Relaxed structures: VZn3

The crystal structure of VZn3 was changed from Pm-3m to P63/mmc or Cmcm. The composition was held, and the atoms and the lattice relaxed within each structure's symmetry.

VZn3 (Pm-3m), relaxed in r2SCAN+D3(BJ)-ATM:
{"group": "Pm-3m", "cell": {"a": 3.765}, "sites": [["V", "1a", 0, 0, 0], ["Zn", "3c", 0, 0.5, 0.5]]}

VZn3 (P63/mmc), spin-polarized, relaxed in r2SCAN+D3(BJ)-ATM:
{"group": "P6_3/mmc", "cell": {"a": 5.385, "c": 4.328}, "sites": [["V", "2d", "1/3", "2/3", 0.75], ["Zn", "6h", 0.1674, 0.3349, 0.25]]}

VZn3 (Cmcm), spin-polarized, unstable to distortion according to a learned potential, relaxed in PBEsol:
{"group": "Cmcm", "cell": {"a": 5.39, "b": 9.563, "c": 4.245}, "sites": [["V", "4c", 0, 0.0648, 0.75], ["Zn", "4c", 0, 0.416, 0.25], ["Zn", "8g", 0.2468, 0.1746, 0.25]]}

VZn3 (Cmcm), spin-polarized, unstable to distortion according to a learned potential, relaxed in r2SCAN+D3(BJ)-ATM:
{"group": "Cmcm", "cell": {"a": 5.398, "b": 9.582, "c": 4.26}, "sites": [["V", "4c", 0, 0.0653, 0.75], ["Zn", "4c", 0, 0.4165, 0.25], ["Zn", "8g", 0.2478, 0.1751, 0.25]]}
